Relaxed structures: UOF4

In UOF4, one F atom in 24 (site 3 of 3) was replaced by H, S or Cl. All runs used one cell of 36 atoms, in which the atoms and the lattice relaxed.

UOF4 (R3m), relaxed in PBEsol:
{"group": "R3m", "cell": {"a": 13.332, "c": 5.793}, "sites": [["F", "9b", 0.1514, 0.0757, 0.2175], ["F", "9b", 0.1568, 0.0784, 0.7388], ["F", "18c", 0.0434, 0.2869, 0.9037], ["O", "9b", 0.0614, 0.5307, 0.1295], ["U", "9b", 0.1945, 0.389, 0.6603]]}

UOF4 (R3m), relaxed in r2SCAN:
{"group": "R3m", "cell": {"a": 13.348, "c": 5.68}, "sites": [["F", "9b", 0.1495, 0.0747, 0.2194], ["F", "9b", 0.1555, 0.0778, 0.7298], ["F", "18c", 0.0445, 0.2866, 0.9105], ["O", "9b", 0.0591, 0.5296, 0.1248], ["U", "9b", 0.1954, 0.3907, 0.6587]]}

UOF4 (R3m), relaxed in HSEsol:
{"group": "R3m", "cell": {"a": 13.262, "c": 5.767}, "sites": [["F", "9b", 0.1523, 0.0761, 0.2088], ["F", "9b", 0.1626, 0.0813, 0.7319], ["F", "18c", 0.0433, 0.2871, 0.9082], ["O", "9b", 0.0629, 0.5314, 0.1366], ["U", "9b", 0.1935, 0.387, 0.66]]}

UOF4 (R3m), relaxed in HSE06:
{"group": "R3m", "cell": {"a": 13.371, "c": 5.878}, "sites": [["F", "9b", 0.1538, 0.0769, 0.2053], ["F", "9b", 0.1641, 0.0821, 0.736], ["F", "18c", 0.0431, 0.2876, 0.906], ["O", "9b", 0.0638, 0.5319, 0.1404], ["U", "9b", 0.1929, 0.3858, 0.6599]]}

H substituting for F (site 3 of 3) in UOF4 (R3m), 1 in 24, relaxed in PBEsol:
36
Lattice="6.5424 -3.802 3.8911 -6.6112 -3.9791 3.8361 -0.1181 -7.7087 -3.7922" pbc="T T T"
O -0.095 -4.349 -1.286
O -2.842 -9.457 -1.16
O 2.457 -9.254 -1.009
U 3.731 -9.979 -0.018
U -0.037 -3.152 0.023
U -3.975 -10.081 0.053
F -1.788 -6.741 0.165
F -0.149 -9.465 0.634
F 1.31 -6.869 0.639
O 3.855 -5.583 0.729
O -0.062 -12.266 0.803
F 5.113 -10.758 1.115
F -1.533 -4.359 1.212
F -5.181 -10.74 1.437
F 2.094 -10.573 1.446
F -3.493 -8.304 1.397
F 1.298 -4.405 1.37
F -2.303 -10.661 1.451
F 3.434 -8.267 1.498
F -0.052 -1.881 1.507
U -2.841 -6.161 1.801
U 2.703 -6.173 1.941
U -0.101 -10.963 2.003
F -1.422 -6.85 2.952
H 4.475 -6.641 3.145
F -1.436 -12.254 3.337
F -4.461 -6.745 3.281
F -3.14 -4.461 3.292
F 3.191 -4.434 3.319
F 1.214 -12.106 3.431
F -0.145 -9.566 3.362
F 1.598 -6.848 3.403
O 2.404 -9.321 4.674
F -1.785 -6.8 5.921
F 1.343 -6.845 6.369
F -0.219 -9.281 6.576

H substituting for F (site 3 of 3) in UOF4 (R3m), 1 in 24, relaxed in r2SCAN:
36
Lattice="6.4878 -3.7862 3.8295 -6.5917 -4.0941 3.7069 -0.2135 -7.7606 -3.6523" pbc="T T T"
O -0.093 -4.339 -1.301
O -3.026 -9.694 -1.206
O 2.357 -9.265 -0.942
U 3.654 -10.021 -0.019
F -1.876 -6.789 -0.017
U -0.06 -3.16 0.016
U -4.088 -10.234 0.099
O 3.656 -5.69 0.646
F -0.286 -9.487 0.669
O -0.075 -12.298 0.763
F 1.074 -6.975 0.851
F 5.071 -10.838 1.042
F -1.551 -4.442 1.182
F -2.38 -10.839 1.448
F -3.426 -8.44 1.37
F 1.221 -4.442 1.397
F 2.019 -10.598 1.493
F 3.35 -8.326 1.546
F -0.083 -1.901 1.511
F -5.202 -10.803 1.598
U -2.842 -6.269 1.7
U -0.165 -11.031 1.991
U 2.608 -6.231 1.963
F -1.359 -6.929 2.787
H 4.399 -6.645 3.115
F -4.452 -6.887 3.22
F -3.222 -4.583 3.216
F 3.19 -4.421 3.243
F -1.471 -12.428 3.283
F 1.14 -12.165 3.449
F -0.269 -9.671 3.385
F 1.641 -6.851 3.545
O 2.306 -9.434 4.569
F -1.849 -6.87 5.575
F -0.278 -9.375 6.381
F 1.101 -6.909 6.38

H substituting for F (site 3 of 3) in UOF4 (R3m), 1 in 24, relaxed in HSEsol:
36
Lattice="6.5288 -3.81 3.8267 -6.5902 -3.877 3.8682 -0.026 -7.6573 -3.8177" pbc="T T T"
O -0.09 -4.326 -1.252
O -2.663 -9.281 -1.076
O 2.528 -9.236 -1.039
U -3.849 -9.951 -0.009
U 3.76 -9.923 -0.04
U -0.034 -3.147 0.019
F -1.75 -6.675 0.237
F 1.637 -6.701 0.3
F -0.075 -9.378 0.621
O -0.049 -12.149 0.786
O 3.994 -5.456 0.804
F 5.108 -10.678 1.096
F -5.145 -10.684 1.201
F -1.486 -4.322 1.273
F 2.134 -10.516 1.419
F -3.483 -8.223 1.426
F 1.304 -4.394 1.379
F -2.244 -10.54 1.462
F 3.472 -8.212 1.452
F -0.044 -1.88 1.464
U -2.829 -6.095 1.843
U 2.779 -6.099 1.856
U -0.057 -10.882 1.967
F -1.456 -6.79 2.991
F 1.517 -6.839 3.105
H 4.463 -6.607 3.159
F -1.382 -12.107 3.349
F -0.068 -9.513 3.31
F -4.429 -6.677 3.324
F -3.106 -4.387 3.316
F 3.141 -4.42 3.332
F 1.264 -12.041 3.373
O 2.452 -9.266 4.656
F -1.787 -6.705 5.996
F 1.564 -6.701 6.081
F -0.124 -9.196 6.535

H substituting for F (site 3 of 3) in UOF4 (R3m), 1 in 24, relaxed in HSE06:
36
Lattice="6.5918 -3.8481 3.8838 -6.6505 -3.8951 3.9401 -0.0099 -7.7238 -3.8919" pbc="T T T"
O -0.094 -4.391 -1.243
O -2.673 -9.338 -1.085
O 2.582 -9.325 -1.069
U -3.864 -10.017 -0.022
U 3.805 -10.001 -0.044
U -0.04 -3.19 0.011
F -1.719 -6.738 0.32
F 1.678 -6.744 0.313
F -0.054 -9.496 0.602
O -0.044 -12.269 0.814
O 4.037 -5.487 0.829
F 5.141 -10.744 1.129
F -5.168 -10.758 1.19
F -1.499 -4.345 1.295
F 2.169 -10.61 1.416
F -3.518 -8.281 1.434
F 1.32 -4.424 1.39
F -0.047 -1.893 1.442
F -2.251 -10.62 1.457
F 3.513 -8.272 1.451
U -2.857 -6.138 1.888
U 2.819 -6.138 1.877
U -0.047 -10.983 1.98
F 1.551 -6.887 3.128
F -1.504 -6.828 3.078
H 4.508 -6.671 3.194
F -0.054 -9.588 3.31
F -1.39 -12.181 3.392
F 1.288 -12.137 3.401
F -4.468 -6.732 3.366
F 3.168 -4.453 3.373
F -3.136 -4.407 3.361
O 2.503 -9.352 4.728
F -1.768 -6.755 6.169
F 1.597 -6.745 6.19
F -0.111 -9.309 6.622

S substituting for F (site 3 of 3) in UOF4 (R3m), 1 in 24, spin-polarized, relaxed in PBEsol (doubtful: the result may have an error that comes from the set-up or the analysis):
36
Lattice="6.671 -3.9994 4.1421 -6.5318 -3.8794 4.0164 0.0325 -7.6697 -3.8706" pbc="T T T"
O -0.123 -4.309 -1.133
O 2.69 -9.465 -1.014
O -2.502 -9.168 -0.915
F 1.965 -6.62 -0.055
U 3.892 -10.14 0.095
U -3.715 -9.931 0.122
U 0.032 -3.129 0.186
F -1.306 -7.02 0.8
O -3.554 -5.384 0.787
F 0.217 -9.533 0.901
O 0.018 -12.356 1.05
F 1.647 -4.331 1.224
F -5.045 -10.755 1.283
F 5.202 -10.827 1.372
F 3.396 -8.381 1.513
F 2.321 -10.814 1.574
F -2.079 -10.514 1.611
F -3.512 -8.178 1.553
F -0.994 -4.586 1.627
F 0.139 -1.92 1.718
U 2.757 -6.243 1.772
U -2.596 -6.139 2.093
U 0.105 -11.054 2.246
F 1.096 -6.838 2.635
F -4.469 -6.441 3.312
F 6.285 -5.435 3.271
F 3.162 -4.531 3.348
F -2.892 -4.331 3.436
F 1.454 -12.267 3.624
F -1.279 -12.186 3.616
F 0.239 -9.667 3.614
F -1.616 -6.973 3.56
S 3.957 -6.904 4.16
O -2.244 -9.589 5.073
F -1.429 -6.876 6.472
F 1.836 -6.965 6.569

S substituting for F (site 3 of 3) in UOF4 (R3m), 1 in 24, spin-polarized, relaxed in r2SCAN (doubtful: the result may have an error that comes from the set-up or the analysis):
36
Lattice="6.6368 -4.0738 4.0881 -6.4879 -3.896 4.0009 0.076 -7.6805 -3.7633" pbc="T T T"
O -0.126 -4.175 -1.234
O 2.747 -9.516 -0.968
O -2.489 -9.172 -0.799
F 1.935 -6.66 -0.097
U 3.933 -10.174 0.156
U -3.67 -10.009 0.202
U 0.022 -3.099 0.165
O -3.489 -5.608 0.73
F -1.228 -7.224 0.887
F 0.326 -9.585 0.961
O 0.083 -12.403 1.113
F 1.692 -4.318 1.124
F -4.97 -10.934 1.321
F 5.238 -10.837 1.454
F -0.932 -4.705 1.507
F 3.332 -8.422 1.556
F 2.403 -10.909 1.689
F -2.004 -10.571 1.701
F -3.492 -8.295 1.725
U 2.734 -6.254 1.729
F 0.105 -2.027 1.797
U -2.54 -6.237 2.088
U 0.18 -11.111 2.309
F 1.048 -6.779 2.593
F -4.448 -6.35 3.307
F 3.131 -4.548 3.296
F -2.79 -4.327 3.345
F 6.215 -5.386 3.361
F -1.596 -6.978 3.625
F 1.47 -12.395 3.708
F -1.226 -12.223 3.713
F 0.328 -9.724 3.677
S 3.886 -6.976 4.161
O -2.211 -9.669 5.021
F -1.356 -6.914 6.43
F 1.78 -7.096 6.491

Cl substituting for F (site 3 of 3) in UOF4 (R3m), 1 in 24, relaxed in PBEsol:
36
Lattice="6.6937 -4.1056 4.1224 -6.5354 -3.8913 4.0606 0.1057 -7.7095 -3.8059" pbc="T T T"
O -0.081 -4.463 -1.12
O 2.8 -9.477 -0.992
O -2.377 -9.258 -0.809
F 1.937 -6.733 0.067
U 0.044 -3.217 0.134
U 3.952 -10.182 0.152
U -3.63 -9.989 0.2
F -1.267 -7.048 0.876
O -3.663 -5.593 0.928
F 0.284 -9.635 0.968
O 0.145 -12.452 1.12
O 4.237 -5.661 1.065
F -4.998 -10.781 1.343
F 1.518 -4.466 1.271
F 5.215 -10.901 1.46
F 3.48 -8.375 1.501
F -1.066 -4.571 1.623
F 0.147 -1.886 1.555
F 2.408 -10.837 1.668
F -1.988 -10.635 1.687
F -3.411 -8.301 1.678
U 2.772 -6.261 1.852
U -2.575 -6.204 2.183
U 0.201 -11.154 2.322
F 1.188 -6.923 2.788
F 3.033 -4.467 3.302
F -4.376 -6.637 3.498
F -2.947 -4.389 3.481
F -1.489 -6.931 3.632
F 1.584 -12.395 3.67
F -1.164 -12.297 3.695
F 0.281 -9.77 3.695
Cl 4.056 -6.986 4.111
F 1.905 -7.052 6.525
F -1.399 -7.004 6.59
F -0.019 -9.685 7.001

Cl substituting for F (site 3 of 3) in UOF4 (R3m), 1 in 24, relaxed in r2SCAN:
36
Lattice="6.6811 -4.1642 4.0052 -6.5208 -3.8896 3.9983 0.1556 -7.7294 -3.6892" pbc="T T T"
O -0.077 -4.296 -1.248
O 2.898 -9.564 -1.011
O -2.385 -9.218 -0.732
F 1.903 -6.842 -0.002
U 0.046 -3.172 0.11
U 4.011 -10.245 0.175
U -3.61 -10.032 0.232
O -3.533 -5.734 0.791
F -1.165 -7.22 0.943
F 0.373 -9.646 0.985
O 0.159 -12.466 1.112
F 1.606 -4.482 1.092
F -4.958 -10.925 1.322
F 5.248 -10.936 1.525
F 3.42 -8.462 1.509
F -0.955 -4.683 1.529
F 2.46 -10.946 1.698
F -1.942 -10.656 1.734
F 0.139 -1.992 1.658
F -3.401 -8.371 1.791
U 2.754 -6.313 1.766
U -2.517 -6.266 2.13
U 0.245 -11.186 2.323
F 1.142 -6.881 2.719
F 3.034 -4.514 3.198
F -2.869 -4.342 3.325
F -4.38 -6.493 3.415
F 1.581 -12.49 3.685
F -1.125 -12.331 3.722
F 0.356 -9.816 3.71
F -1.519 -6.931 3.668
Cl 4.026 -7.042 4.075
O -2.282 -9.675 4.977
F 1.856 -7.102 6.307
F -1.316 -7.047 6.484
F -0.059 -9.56 6.975

Cl substituting for F (site 3 of 3) in UOF4 (R3m), 1 in 24, relaxed in HSEsol:
36
Lattice="6.6375 -4.0971 4.1312 -6.4783 -3.8859 4.0628 0.1016 -7.6737 -3.7891" pbc="T T T"
O -0.077 -4.432 -1.091
O 2.732 -9.442 -0.928
O -2.364 -9.242 -0.756
F 2.005 -6.672 0.053
U 0.039 -3.219 0.141
U 3.889 -10.122 0.164
U -3.587 -9.959 0.229
F -1.299 -6.998 0.836
F 0.289 -9.659 0.971
O -3.661 -5.588 0.972
O 4.228 -5.636 1.124
O 0.155 -12.426 1.18
F -4.935 -10.743 1.346
F 1.517 -4.446 1.278
F 5.172 -10.832 1.409
F 3.442 -8.344 1.531
F 0.141 -1.909 1.538
F -1.055 -4.561 1.634
F 2.399 -10.818 1.721
F -1.967 -10.617 1.725
F -3.384 -8.277 1.713
U 2.776 -6.216 1.859
U -2.573 -6.183 2.177
U 0.211 -11.146 2.342
F 1.191 -6.869 2.731
F 2.984 -4.452 3.321
F -4.329 -6.622 3.532
F -2.911 -4.378 3.493
F -1.459 -6.893 3.569
F 1.572 -12.359 3.723
F -1.17 -12.256 3.731
F 0.28 -9.763 3.671
Cl 4.002 -6.968 4.146
F -1.46 -6.956 6.544
F 1.889 -7.034 6.561
F -0.008 -9.677 7.034

Cl substituting for F (site 3 of 3) in UOF4 (R3m), 1 in 24, relaxed in HSE06:
36
Lattice="6.7139 -4.1186 4.2239 -6.542 -3.9122 4.1306 0.0922 -7.7347 -3.878" pbc="T T T"
O -0.075 -4.522 -1.063
O 2.739 -9.485 -0.921
O -2.389 -9.337 -0.775
F 2.031 -6.698 0.093
U 0.044 -3.271 0.135
U 3.912 -10.178 0.151
U -3.613 -10.038 0.23
F -1.35 -7.01 0.836
F 0.279 -9.757 0.983
O -3.729 -5.605 1.033
O 0.176 -12.534 1.221
O 4.261 -5.64 1.16
F 1.51 -4.476 1.334
F 5.215 -10.903 1.381
F -4.961 -10.802 1.376
F 3.501 -8.381 1.545
F 0.154 -1.913 1.499
F 2.431 -10.878 1.729
F -1.994 -10.707 1.729
F -3.421 -8.333 1.703
F -1.095 -4.569 1.662
U 2.817 -6.243 1.902
U -2.616 -6.217 2.211
U 0.224 -11.24 2.374
F 1.238 -6.923 2.783
F 3.011 -4.461 3.383
F -1.47 -6.943 3.582
F -4.361 -6.718 3.591
F -2.945 -4.431 3.573
F 0.285 -9.836 3.695
F 1.6 -12.429 3.769
F -1.178 -12.331 3.774
Cl 4.06 -7.001 4.2
F -1.505 -6.97 6.661
F 1.916 -7.087 6.76
F 0.027 -9.813 7.129
